Relaxed structures: Sn2GeSe6

In Sn2GeSe6, every Se atom was replaced by S or Te. Each began in the structure of Sn2GeSe6, and the atoms and the lattice relaxed within its symmetry.

Sn2GeSe6 (P-3m1), relaxed in rev-vdW-DF2 (VASP):
{"group": "P-3m1", "cell": {"a": 3.799, "c": 18.0}, "sites": [["Ge", "1a", 0, 0, 0], ["Se", "2d", "1/3", "2/3", 0.0819], ["Se", "2d", "1/3", "2/3", 0.418], ["Se", "2d", "1/3", "2/3", 0.7624], ["Sn", "2c", 0, 0, 0.3279]]}

Sn2GeSe6 (P-3m1), relaxed in LDA (GPAW):
{"group": "P-3m1", "cell": {"a": 3.737, "c": 17.228}, "sites": [["Ge", "1a", 0, 0, 0], ["Se", "2d", "1/3", "2/3", 0.0839], ["Se", "2d", "1/3", "2/3", 0.4198], ["Se", "2d", "1/3", "2/3", 0.7659], ["Sn", "2c", 0, 0, 0.3271]]}

Sn2GeSe6 (P-3m1), relaxed in vdW-DF3-opt1 (Quantum ESPRESSO):
{"group": "P-3m1", "cell": {"a": 3.784, "c": 17.717}, "sites": [["Ge", "1a", 0, 0, 0], ["Se", "2d", "1/3", "2/3", 0.0828], ["Se", "2d", "1/3", "2/3", 0.4186], ["Se", "2d", "1/3", "2/3", 0.764], ["Sn", "2c", 0, 0, 0.3274]]}

Sn2GeS6 (P-3m1), relaxed in rev-vdW-DF2 (VASP):
{"group": "P-3m1", "cell": {"a": 3.606, "c": 17.51}, "sites": [["Ge", "1a", 0, 0, 0], ["S", "2d", "1/3", "2/3", 0.0775], ["S", "2d", "1/3", "2/3", 0.4156], ["S", "2d", "1/3", "2/3", 0.757], ["Sn", "2c", 0, 0, 0.3293]]}

Sn2GeS6 (P-3m1), relaxed in vdW-DF3-opt1 (Quantum ESPRESSO):
{"group": "P-3m1", "cell": {"a": 3.593, "c": 17.344}, "sites": [["Ge", "1a", 0, 0, 0], ["S", "2d", "1/3", "2/3", 0.078], ["S", "2d", "1/3", "2/3", 0.4158], ["S", "2d", "1/3", "2/3", 0.7581], ["Sn", "2c", 0, 0, 0.3289]]}

Sn2GeS6 (P-3m1), relaxed in LDA (SIESTA):
{"group": "P-3m1", "cell": {"a": 3.583, "c": 16.797}, "sites": [["Ge", "1a", 0, 0, 0], ["S", "2d", "1/3", "2/3", 0.0807], ["S", "2d", "1/3", "2/3", 0.4182], ["S", "2d", "1/3", "2/3", 0.7611], ["Sn", "2c", 0, 0, 0.3286]]}

Sn2GeTe6 (P-3m1), unstable to distortion according to a learned potential, relaxed in rev-vdW-DF2 (VASP):
{"group": "P-3m1", "cell": {"a": 4.329, "c": 16.777}, "sites": [["Ge", "1a", 0, 0, 0], ["Sn", "2c", 0, 0, 0.3256], ["Te", "2d", "1/3", "2/3", 0.0926], ["Te", "2d", "1/3", "2/3", 0.4282], ["Te", "2d", "1/3", "2/3", 0.7834]]}

Sn2GeTe6 (P-3m1), unstable to distortion according to a learned potential, relaxed in LDA (GPAW):
{"group": "P-3m1", "cell": {"a": 4.24, "c": 16.322}, "sites": [["Ge", "1a", 0, 0, 0], ["Sn", "2c", 0, 0, 0.3265], ["Te", "2d", "1/3", "2/3", 0.093], ["Te", "2d", "1/3", "2/3", 0.4306], ["Te", "2d", "1/3", "2/3", 0.7821]]}

Sn2GeTe6 (P-3m1), unstable to distortion according to a learned potential, relaxed in vdW-DF3-opt1 (Quantum ESPRESSO):
{"group": "P-3m1", "cell": {"a": 4.312, "c": 16.572}, "sites": [["Ge", "1a", 0, 0, 0], ["Sn", "2c", 0, 0, 0.326], ["Te", "2d", "1/3", "2/3", 0.093], ["Te", "2d", "1/3", "2/3", 0.4296], ["Te", "2d", "1/3", "2/3", 0.7828]]}

Sn2GeS6 (P-3m1), held on the lattice of Sn2GeSe6, relaxed in r2SCAN+rVV10 (VASP):
{"group": "P-3m1", "cell": {"a": 3.757, "c": 18.588}, "sites": [["Ge", "1a", 0, 0, 0], ["S", "2d", "1/3", "2/3", 0.0695], ["S", "2d", "1/3", "2/3", 0.4049], ["S", "2d", "1/3", "2/3", 0.7499], ["Sn", "2c", 0, 0, 0.3275]]}

Sn2GeS6 (P-3m1), held on the lattice of Sn2GeSe6, relaxed in rev-vdW-DF2 (VASP):
{"group": "P-3m1", "cell": {"a": 3.799, "c": 18.007}, "sites": [["Ge", "1a", 0, 0, 0], ["S", "2d", "1/3", "2/3", 0.0727], ["S", "2d", "1/3", "2/3", 0.4059], ["S", "2d", "1/3", "2/3", 0.7555], ["Sn", "2c", 0, 0, 0.3252]]}

Sn2GeS6 (P-3m1), held on the lattice of Sn2GeSe6, relaxed in vdW-DF3-opt1 (Quantum ESPRESSO):
{"group": "P-3m1", "cell": {"a": 3.784, "c": 17.718}, "sites": [["Ge", "1a", 0, 0, 0], ["S", "2d", "1/3", "2/3", 0.0736], ["S", "2d", "1/3", "2/3", 0.4072], ["S", "2d", "1/3", "2/3", 0.7565], ["Sn", "2c", 0, 0, 0.3254]]}
